Orthorhombic Rb2K2AlGa3H16 from first principles

Rb2K2AlGa3H16 was derived from KAlF4 (P4/mbm) by replacing 50% of the K by Rb in an ordered pattern, then replacing F by H, then replacing 75% of the Al by Ga in an ordered pattern.

Method
The geometry is from PBEsol (GPAW, 500 eV cutoff) under symmetry constraints.

Computing times, on virtual CPUs of a shared server
Method | k-points | One run
PBEsol (GPAW) | 4×4×4 | 2.5 min on 2 CPUs
One run is the wall time to compute the 24-atom cell from scratch, at fixed geometry with those k-points, plus any analysis of its bands, orbitals and charges, which differs between methods.

A machine-learned potential finds that this structure, once disturbed, distorts and gains at least 135 meV per atom.

Structure
{"space_group": "Fmmm (No. 69)", "abc_angstrom": [10.453, 10.462, 10.602], "angles": [90, 90, 90], "sites": [["H", "16o", 0.1255, 0.1267, 0], ["H", "16o", 0.1219, 0.3774, 0], ["H", "8i", 0, 0, 0.1559], ["H", "8i", 0, 0, 0.341], ["H", "16j", 0.25, 0.25, 0.1579], ["Ga", "8e", 0.25, 0.25, 0], ["Ga", "4a", 0, 0, 0], ["Al", "4b", 0, 0, 0.5], ["Rb", "8c", 0, 0.25, 0.25], ["K", "8d", 0.25, 0, 0.25]]}

Properties
Property | PBEsol
Band gap (eV) | 0.34
Formation energy (eV/atom) | −0.061
Volume per atom (Å³) | 12.08
Harmonic-mean electron mass (m_e) | 0.565
Harmonic-mean hole mass (m_e) | 0.38

In PBEsol the gap is direct in this ordered cell; the valence edge is mainly H s; the conduction edge is mainly Ga s and H s.